Relaxed structures: Ba4Pt2ZnCuSb4

A uniaxial stress strained Ba4Pt2ZnCuSb4 along [001]. Positive strain is tensile. Indices refer to the conventional cell of the ordered crystal (Imm2). On the hexagonal axes of the simpler crystal in which Zn and Cu aren't told apart, [001] is of the type <10-10>. The atoms and the rest of the lattice relaxed, so that the only stress is the imposed one.

Ba4Pt2ZnCuSb4 (Imm2), relaxed in BEEF-vdW (VASP):
{"group": "Imm2", "cell": {"a": 4.702, "b": 19.54, "c": 8.114}, "sites": [["Ba", "4d", 0, 0.134, 0.0056], ["Ba", "4d", 0, 0.3676, 0.9937], ["Cu", "2b", 0, 0.5, 0.6722], ["Pt", "4d", 0, 0.2504, 0.3326], ["Sb", "2a", 0, 0, 0.3276], ["Sb", "2b", 0, 0.5, 0.3408], ["Sb", "4d", 0, 0.2463, 0.6662], ["Zn", "2a", 0, 0, 0.6632]]}

Ba4Pt2ZnCuSb4 (Imm2), relaxed in r2SCAN+D3(BJ)-ATM (our DFT code):
{"group": "Imm2", "cell": {"a": 4.608, "b": 19.387, "c": 7.953}, "sites": [["Ba", "4d", 0, 0.1334, 0.994], ["Ba", "4d", 0, 0.3682, 0.0065], ["Cu", "2b", 0, 0.5, 0.3286], ["Pt", "4d", 0, 0.2504, 0.6674], ["Sb", "2a", 0, 0, 0.672], ["Sb", "2b", 0, 0.5, 0.6596], ["Sb", "4d", 0, 0.2462, 0.3336], ["Zn", "2a", 0, 0, 0.3368]]}

Ba4Pt2ZnCuSb4 (Imm2), relaxed in HSE06 (our DFT code):
{"group": "Imm2", "cell": {"a": 4.631, "b": 19.527, "c": 7.986}, "sites": [["Ba", "4d", 0, 0.1342, 0.0058], ["Ba", "4d", 0, 0.3671, 0.9938], ["Cu", "2b", 0, 0.5, 0.6721], ["Pt", "4d", 0, 0.2506, 0.3325], ["Sb", "2a", 0, 0, 0.3289], ["Sb", "2b", 0, 0.5, 0.3393], ["Sb", "4d", 0, 0.2467, 0.6664], ["Zn", "2a", 0, 0, 0.6626]]}

Ba4Pt2ZnCuSb4 (Imm2), relaxed in optB88-vdW (SIESTA):
{"group": "Imm2", "cell": {"a": 4.701, "b": 19.104, "c": 8.11}, "sites": [["Ba", "4d", 0, 0.1332, 0.9936], ["Ba", "4d", 0, 0.3683, 0.0073], ["Cu", "2b", 0, 0.5, 0.3279], ["Pt", "4d", 0, 0.2505, 0.6676], ["Sb", "2a", 0, 0, 0.6718], ["Sb", "2b", 0, 0.5, 0.6594], ["Sb", "4d", 0, 0.2453, 0.3338], ["Zn", "2a", 0, 0, 0.3363]]}

Ba4Pt2ZnCuSb4 (Imm2), -1% uniaxial strain along [001], relaxed in r2SCAN (our DFT code):
{"group": "Imm2", "cell": {"a": 4.642, "b": 19.612, "c": 7.899}, "sites": [["Ba", "4d", 0, 0.1337, 0.9939], ["Ba", "4d", 0, 0.3678, 0.0055], ["Cu", "2b", 0, 0.5, 0.3265], ["Pt", "4d", 0, 0.2504, 0.6699], ["Sb", "2a", 0, 0, 0.6716], ["Sb", "2b", 0, 0.5, 0.6586], ["Sb", "4d", 0, 0.2466, 0.3346], ["Zn", "2a", 0, 0, 0.3356]]}

Ba4Pt2ZnCuSb4 (Imm2), -1% uniaxial strain along [001], relaxed in PBEsol (our DFT code):
{"group": "Imm2", "cell": {"a": 4.599, "b": 19.204, "c": 7.822}, "sites": [["Ba", "4d", 0, 0.1332, 0.0066], ["Ba", "4d", 0, 0.3689, 0.9938], ["Cu", "2b", 0, 0.5, 0.6734], ["Pt", "4d", 0, 0.2503, 0.3298], ["Sb", "2a", 0, 0, 0.3276], ["Sb", "2b", 0, 0.5, 0.3423], ["Sb", "4d", 0, 0.2456, 0.6653], ["Zn", "2a", 0, 0, 0.6654]]}

Ba4Pt2ZnCuSb4 (Imm2), -1% uniaxial strain along [001], relaxed in r2SCAN+D3(BJ)-ATM (our DFT code):
{"group": "Imm2", "cell": {"a": 4.626, "b": 19.43, "c": 7.873}, "sites": [["Ba", "4d", 0, 0.1334, 0.9936], ["Ba", "4d", 0, 0.3683, 0.0059], ["Cu", "2b", 0, 0.5, 0.3268], ["Pt", "4d", 0, 0.2504, 0.6699], ["Sb", "2a", 0, 0, 0.6715], ["Sb", "2b", 0, 0.5, 0.6587], ["Sb", "4d", 0, 0.2461, 0.3345], ["Zn", "2a", 0, 0, 0.3353]]}

Ba4Pt2ZnCuSb4 (Imm2), -1% uniaxial strain along [001], relaxed in HSE06 (our DFT code):
{"group": "Imm2", "cell": {"a": 4.648, "b": 19.564, "c": 7.909}, "sites": [["Ba", "4d", 0, 0.1342, 0.9936], ["Ba", "4d", 0, 0.3672, 0.0057], ["Cu", "2b", 0, 0.5, 0.3265], ["Pt", "4d", 0, 0.2505, 0.6697], ["Sb", "2a", 0, 0, 0.671], ["Sb", "2b", 0, 0.5, 0.6598], ["Sb", "4d", 0, 0.2466, 0.3343], ["Zn", "2a", 0, 0, 0.3361]]}

Ba4Pt2ZnCuSb4 (Imm2), -2% uniaxial strain along [001], relaxed in r2SCAN (our DFT code):
{"group": "Imm2", "cell": {"a": 4.66, "b": 19.657, "c": 7.819}, "sites": [["Ba", "4d", 0, 0.1337, 0.0066], ["Ba", "4d", 0, 0.368, 0.995], ["Cu", "2b", 0, 0.5, 0.6753], ["Pt", "4d", 0, 0.2504, 0.3276], ["Sb", "2a", 0, 0, 0.3289], ["Sb", "2b", 0, 0.5, 0.3423], ["Sb", "4d", 0, 0.2466, 0.6646], ["Zn", "2a", 0, 0, 0.666]]}

Ba4Pt2ZnCuSb4 (Imm2), -2% uniaxial strain along [001], relaxed in PBEsol (our DFT code):
{"group": "Imm2", "cell": {"a": 4.618, "b": 19.254, "c": 7.743}, "sites": [["Ba", "4d", 0, 0.1332, 0.007], ["Ba", "4d", 0, 0.369, 0.9945], ["Cu", "2b", 0, 0.5, 0.6755], ["Pt", "4d", 0, 0.2504, 0.3272], ["Sb", "2a", 0, 0, 0.3282], ["Sb", "2b", 0, 0.5, 0.3432], ["Sb", "4d", 0, 0.2457, 0.6644], ["Zn", "2a", 0, 0, 0.6671]]}

Ba4Pt2ZnCuSb4 (Imm2), -2% uniaxial strain along [001], relaxed in r2SCAN+D3(BJ)-ATM (our DFT code):
{"group": "Imm2", "cell": {"a": 4.644, "b": 19.48, "c": 7.794}, "sites": [["Ba", "4d", 0, 0.1333, 0.0067], ["Ba", "4d", 0, 0.3684, 0.9947], ["Cu", "2b", 0, 0.5, 0.6752], ["Pt", "4d", 0, 0.2504, 0.3276], ["Sb", "2a", 0, 0, 0.329], ["Sb", "2b", 0, 0.5, 0.3422], ["Sb", "4d", 0, 0.2463, 0.6646], ["Zn", "2a", 0, 0, 0.6663]]}

Ba4Pt2ZnCuSb4 (Imm2), -2% uniaxial strain along [001], relaxed in HSE06 (our DFT code):
{"group": "Imm2", "cell": {"a": 4.665, "b": 19.61, "c": 7.829}, "sites": [["Ba", "4d", 0, 0.1342, 0.007], ["Ba", "4d", 0, 0.3674, 0.9949], ["Cu", "2b", 0, 0.5, 0.6751], ["Pt", "4d", 0, 0.2506, 0.3279], ["Sb", "2a", 0, 0, 0.3292], ["Sb", "2b", 0, 0.5, 0.3409], ["Sb", "4d", 0, 0.2466, 0.6649], ["Zn", "2a", 0, 0, 0.6653]]}

Ba4Pt2ZnCuSb4 (Imm2), -3% uniaxial strain along [001], relaxed in r2SCAN (our DFT code):
{"group": "Imm2", "cell": {"a": 4.679, "b": 19.705, "c": 7.739}, "sites": [["Ba", "4d", 0, 0.1337, 0.993], ["Ba", "4d", 0, 0.3681, 0.0044], ["Cu", "2b", 0, 0.5, 0.3227], ["Pt", "4d", 0, 0.2503, 0.675], ["Sb", "2a", 0, 0, 0.6707], ["Sb", "2b", 0, 0.5, 0.6569], ["Sb", "4d", 0, 0.2466, 0.3363], ["Zn", "2a", 0, 0, 0.3323]]}

Ba4Pt2ZnCuSb4 (Imm2), -3% uniaxial strain along [001], relaxed in PBEsol (our DFT code):
{"group": "Imm2", "cell": {"a": 4.638, "b": 19.304, "c": 7.664}, "sites": [["Ba", "4d", 0, 0.1332, 0.9926], ["Ba", "4d", 0, 0.3692, 0.005], ["Cu", "2b", 0, 0.5, 0.3223], ["Pt", "4d", 0, 0.2503, 0.6756], ["Sb", "2a", 0, 0, 0.6713], ["Sb", "2b", 0, 0.5, 0.656], ["Sb", "4d", 0, 0.2457, 0.3365], ["Zn", "2a", 0, 0, 0.3311]]}

Ba4Pt2ZnCuSb4 (Imm2), -3% uniaxial strain along [001], relaxed in BEEF-vdW (VASP):
{"group": "Imm2", "cell": {"a": 4.757, "b": 19.673, "c": 7.871}, "sites": [["Ba", "4d", 0, 0.134, 0.0067], ["Ba", "4d", 0, 0.3678, 0.9957], ["Cu", "2b", 0, 0.5, 0.6771], ["Pt", "4d", 0, 0.2505, 0.3257], ["Sb", "2a", 0, 0, 0.3285], ["Sb", "2b", 0, 0.5, 0.3429], ["Sb", "4d", 0, 0.2465, 0.6641], ["Zn", "2a", 0, 0, 0.6671]]}

Ba4Pt2ZnCuSb4 (Imm2), -3% uniaxial strain along [001], relaxed in r2SCAN+D3(BJ)-ATM (our DFT code):
{"group": "Imm2", "cell": {"a": 4.662, "b": 19.529, "c": 7.714}, "sites": [["Ba", "4d", 0, 0.1333, 0.9929], ["Ba", "4d", 0, 0.3686, 0.0048], ["Cu", "2b", 0, 0.5, 0.3228], ["Pt", "4d", 0, 0.2504, 0.675], ["Sb", "2a", 0, 0, 0.6705], ["Sb", "2b", 0, 0.5, 0.6569], ["Sb", "4d", 0, 0.2462, 0.3362], ["Zn", "2a", 0, 0, 0.3319]]}

Ba4Pt2ZnCuSb4 (Imm2), -3% uniaxial strain along [001], relaxed in HSE06 (our DFT code):
{"group": "Imm2", "cell": {"a": 4.683, "b": 19.658, "c": 7.749}, "sites": [["Ba", "4d", 0, 0.1342, 0.9926], ["Ba", "4d", 0, 0.3675, 0.0044], ["Cu", "2b", 0, 0.5, 0.3231], ["Pt", "4d", 0, 0.2506, 0.6745], ["Sb", "2a", 0, 0, 0.6707], ["Sb", "2b", 0, 0.5, 0.6584], ["Sb", "4d", 0, 0.2466, 0.3359], ["Zn", "2a", 0, 0, 0.3332]]}

Ba4Pt2ZnCuSb4 (Imm2), -3% uniaxial strain along [001], relaxed in optB88-vdW (SIESTA):
{"group": "Imm2", "cell": {"a": 4.756, "b": 19.248, "c": 7.866}, "sites": [["Ba", "4d", 0, 0.1332, 0.9926], ["Ba", "4d", 0, 0.3685, 0.0052], ["Cu", "2b", 0, 0.5, 0.323], ["Pt", "4d", 0, 0.2505, 0.6742], ["Sb", "2a", 0, 0, 0.6713], ["Sb", "2b", 0, 0.5, 0.6577], ["Sb", "4d", 0, 0.2456, 0.3355], ["Zn", "2a", 0, 0, 0.3329]]}

Ba4Pt2ZnCuSb4 (Imm2), -3% uniaxial strain along [001], other dimensions held, relaxed in r2SCAN (our DFT code):
{"group": "Imm2", "cell": {"a": 4.625, "b": 19.567, "c": 7.739}, "sites": [["Ba", "4d", 0, 0.1332, 0.9932], ["Ba", "4d", 0, 0.3686, 0.0052], ["Cu", "2b", 0, 0.5, 0.3243], ["Pt", "4d", 0, 0.2505, 0.673], ["Sb", "2a", 0, 0, 0.671], ["Sb", "2b", 0, 0.5, 0.6576], ["Sb", "4d", 0, 0.2463, 0.3356], ["Zn", "2a", 0, 0, 0.3331]]}

Ba4Pt2ZnCuSb4 (Imm2), -3% uniaxial strain along [001], other dimensions held, relaxed in PBEsol (our DFT code):
{"group": "Imm2", "cell": {"a": 4.581, "b": 19.159, "c": 7.664}, "sites": [["Ba", "4d", 0, 0.1327, 0.9928], ["Ba", "4d", 0, 0.3697, 0.0059], ["Cu", "2b", 0, 0.5, 0.3242], ["Pt", "4d", 0, 0.2504, 0.6733], ["Sb", "2a", 0, 0, 0.6716], ["Sb", "2b", 0, 0.5, 0.6569], ["Sb", "4d", 0, 0.2453, 0.3356], ["Zn", "2a", 0, 0, 0.3322]]}

Ba4Pt2ZnCuSb4 (Imm2), -3% uniaxial strain along [001], other dimensions held, relaxed in r2SCAN+D3(BJ)-ATM (our DFT code):
{"group": "Imm2", "cell": {"a": 4.608, "b": 19.389, "c": 7.714}, "sites": [["Ba", "4d", 0, 0.1329, 0.9931], ["Ba", "4d", 0, 0.369, 0.0055], ["Cu", "2b", 0, 0.5, 0.3245], ["Pt", "4d", 0, 0.2505, 0.6729], ["Sb", "2a", 0, 0, 0.6708], ["Sb", "2b", 0, 0.5, 0.6577], ["Sb", "4d", 0, 0.246, 0.3355], ["Zn", "2a", 0, 0, 0.3329]]}

Ba4Pt2ZnCuSb4 (Imm2), -3% uniaxial strain along [001], other dimensions held, relaxed in HSE06 (our DFT code):
{"group": "Imm2", "cell": {"a": 4.63, "b": 19.522, "c": 7.749}, "sites": [["Ba", "4d", 0, 0.1338, 0.9929], ["Ba", "4d", 0, 0.3679, 0.0054], ["Cu", "2b", 0, 0.5, 0.3245], ["Pt", "4d", 0, 0.2506, 0.6727], ["Sb", "2a", 0, 0, 0.6708], ["Sb", "2b", 0, 0.5, 0.6588], ["Sb", "4d", 0, 0.2462, 0.3352], ["Zn", "2a", 0, 0, 0.3338]]}
